Relaxed structures: MgCd2MnS4

Shear strain was applied to MgCd2MnS4 between [100] and [001]. The strain is the decrease of the right angle between them, in hundredths of a radian. Indices refer to the conventional cell of the ordered crystal (Pm). On the hexagonal axes of the simpler crystal in which Mg and Mn aren't told apart, [001] is of the type <10-10> and [100] is of the type <0001>. Only the atoms relaxed in the strained cells.

MgCd2MnS4 (Pm), +1.8% shear strain between [100] and [001], spin-polarized, relaxed in PBEsol (VASP):
{"group": "Pm", "cell": {"a": 6.556, "b": 4.055, "c": 6.991, "beta": 90.96}, "sites": [["Cd", "1a", 0.5041, 0, 0.337], ["Cd", "1b", 0.5024, 0.5, 0.8323], ["Mg", "1a", 0.9955, 0, 0.0005], ["Mn", "1b", 0.9956, 0.5, 0.501], ["S", "1a", 0.3685, 0, 0.9994], ["S", "1a", 0.8892, 0, 0.3392], ["S", "1b", 0.3573, 0.5, 0.4976], ["S", "1b", 0.8873, 0.5, 0.8264]]}

MgCd2MnS4 (Pm), +3.6% shear strain between [100] and [001], spin-polarized, relaxed in PBEsol (VASP):
{"group": "Pm", "cell": {"a": 6.557, "b": 4.055, "c": 6.991, "beta": 91.99}, "sites": [["Cd", "1a", 0.5043, 0, 0.3382], ["Cd", "1b", 0.5023, 0.5, 0.8335], ["Mg", "1a", 0.9956, 0, 0.001], ["Mn", "1b", 0.9957, 0.5, 0.5018], ["S", "1a", 0.3685, 0, 0.9985], ["S", "1a", 0.8894, 0, 0.3383], ["S", "1b", 0.3573, 0.5, 0.4964], ["S", "1b", 0.887, 0.5, 0.8256]]}

MgCd2MnS4 (Pm), +5.4% shear strain between [100] and [001], spin-polarized, relaxed in PBEsol (VASP):
{"group": "Pm", "cell": {"a": 6.559, "b": 4.055, "c": 6.992, "beta": 93.03}, "sites": [["Cd", "1a", 0.5045, 0, 0.3395], ["Cd", "1b", 0.5022, 0.5, 0.8346], ["Mg", "1a", 0.9957, 0, 0.0015], ["Mn", "1b", 0.9957, 0.5, 0.5026], ["S", "1a", 0.3685, 0, 0.9975], ["S", "1a", 0.8895, 0, 0.3376], ["S", "1b", 0.3571, 0.5, 0.4952], ["S", "1b", 0.8868, 0.5, 0.8248]]}
